Relaxed structures: SnSi2O6

One point defect at a time was put into SnSi2O6: O vacancy (site 3 of 3); Sn vacancy. The perfect cell has 36 atoms. Its lattice was held, and the atoms relaxed.

A neutral O vacancy (site 3 of 3) in SnSi2O6 (C2), 36-atom cell, relaxed in PBEsol (VASP):
35
Lattice="0.0357 4.8685 5.6862 0.0357 -4.8685 5.6862 9.2003 0 0.0557" pbc="T T T"
O 5.269 0.787 1.588
Si 2.17 -1.179 1.996
Si 6.769 1.29 1.991
O 6.68 -1.945 2.451
O 2.272 0.363 2.54
O 2.528 -2.081 3.303
O 7.276 0.473 3.308
O 2.845 2.792 3.278
Si 7.046 -1.076 3.802
Si 2.558 1.295 3.838
O 8.544 3.479 4.314
O 8.479 -1.547 4.422
O 5.829 -1.13 4.866
O 5.964 3.447 4.904
O 1.41 -3.84 4.988
O 1.384 1.21 4.951
Sn 4.383 0.109 5.411
Sn 0.044 -2.68 5.729
Sn 9.164 2.336 5.75
Sn 4.667 4.612 5.764
O 7.802 -3.825 6.413
O 3.343 -1.262 6.415
O 7.861 1.129 6.504
O 3.27 3.454 6.47
O 5.229 1.037 6.95
O 0.704 3.403 7.142
O 0.839 -1.771 7.25
Si 6.664 1.373 7.605
Si 2.318 -1.202 7.655
O 6.781 -2.008 8.095
O 2.131 0.326 8.196
O 6.995 0.458 8.929
Si 7.089 -1.089 9.409
Si 2.543 1.234 9.485
O 4.025 0.861 10.027
